Relaxed structures: HgSnS

In HgSnS, every Hg atom was replaced by Zn or Cd. Each began in the structure of HgSnS, and the atoms and the lattice relaxed within its symmetry.

HgSnS (P3m1), relaxed in PBEsol (Quantum ESPRESSO) (doubtful: it relaxed to a cell whose proportions differ from the given one's by over 8%):
{"group": "P3m1", "cell": {"a": 4.065, "c": 5.204}, "sites": [["Hg", "1b", "1/3", "2/3", 0.9857], ["S", "1a", 0, 0, 0.6249], ["Sn", "1c", "2/3", "1/3", 0.3623]]}

HgSnS (P3m1), relaxed in LDA (GPAW):
{"group": "P3m1", "cell": {"a": 3.926, "c": 5.233}, "sites": [["Hg", "1b", "1/3", "2/3", 0.9803], ["S", "1a", 0, 0, 0.6389], ["Sn", "1c", "2/3", "1/3", 0.3535]]}

HgSnS (P3m1), relaxed in MS2 (GPAW):
{"group": "P3m1", "cell": {"a": 4.002, "c": 5.414}, "sites": [["Hg", "1b", "1/3", "2/3", 0.9913], ["S", "1a", 0, 0, 0.6235], ["Sn", "1c", "2/3", "1/3", 0.358]]}

ZnSnS (P3m1), relaxed in PBEsol (Quantum ESPRESSO):
{"group": "P3m1", "cell": {"a": 3.651, "c": 5.21}, "sites": [["S", "1a", 0, 0, 0.7114], ["Sn", "1c", "2/3", "1/3", 0.3214], ["Zn", "1b", "1/3", "2/3", 0.94]]}

ZnSnS (P3m1), relaxed in LDA (GPAW):
{"group": "P3m1", "cell": {"a": 3.612, "c": 5.133}, "sites": [["S", "1a", 0, 0, 0.7126], ["Sn", "1c", "2/3", "1/3", 0.3191], ["Zn", "1b", "1/3", "2/3", 0.9411]]}

ZnSnS (P3m1), relaxed in MS2 (GPAW):
{"group": "P3m1", "cell": {"a": 3.65, "c": 5.254}, "sites": [["S", "1a", 0, 0, 0.7127], ["Sn", "1c", "2/3", "1/3", 0.3173], ["Zn", "1b", "1/3", "2/3", 0.9428]]}

CdSnS (P3m1), relaxed in PBEsol (Quantum ESPRESSO):
{"group": "P3m1", "cell": {"a": 3.807, "c": 5.436}, "sites": [["Cd", "1b", "1/3", "2/3", 0.9596], ["S", "1a", 0, 0, 0.6678], ["Sn", "1c", "2/3", "1/3", 0.3453]]}

CdSnS (P3m1), relaxed in LDA (GPAW):
{"group": "P3m1", "cell": {"a": 3.779, "c": 5.336}, "sites": [["Cd", "1b", "1/3", "2/3", 0.96], ["S", "1a", 0, 0, 0.6714], ["Sn", "1c", "2/3", "1/3", 0.3414]]}

CdSnS (P3m1), relaxed in MS2 (GPAW):
{"group": "P3m1", "cell": {"a": 3.817, "c": 5.485}, "sites": [["Cd", "1b", "1/3", "2/3", 0.9614], ["S", "1a", 0, 0, 0.6692], ["Sn", "1c", "2/3", "1/3", 0.3423]]}

ZnSnS (P3m1), held on the lattice of HgSnS, relaxed in r2SCAN (VASP):
{"group": "P3m1", "cell": {"a": 4.1, "c": 5.681}, "sites": [["S", "1a", 0, 0, 0.7686], ["Sn", "1c", "2/3", "1/3", 0.2835], ["Zn", "1b", "1/3", "2/3", 0.9208]]}

ZnSnS (P3m1), held on the lattice of HgSnS, relaxed in PBEsol (Quantum ESPRESSO):
{"group": "P3m1", "cell": {"a": 3.995, "c": 5.312}, "sites": [["S", "1a", 0, 0, 0.7192], ["Sn", "1c", "2/3", "1/3", 0.3244], ["Zn", "1b", "1/3", "2/3", 0.9293]]}

ZnSnS (P3m1), held on the lattice of HgSnS, relaxed in LDA (GPAW):
{"group": "P3m1", "cell": {"a": 3.964, "c": 5.159}, "sites": [["S", "1a", 0, 0, 0.719], ["Sn", "1c", "2/3", "1/3", 0.3202], ["Zn", "1b", "1/3", "2/3", 0.9337]]}

ZnSnS (P3m1), held on the lattice of HgSnS, relaxed in MS2 (GPAW):
{"group": "P3m1", "cell": {"a": 4.022, "c": 5.373}, "sites": [["S", "1a", 0, 0, 0.7323], ["Sn", "1c", "2/3", "1/3", 0.3107], ["Zn", "1b", "1/3", "2/3", 0.9299]]}
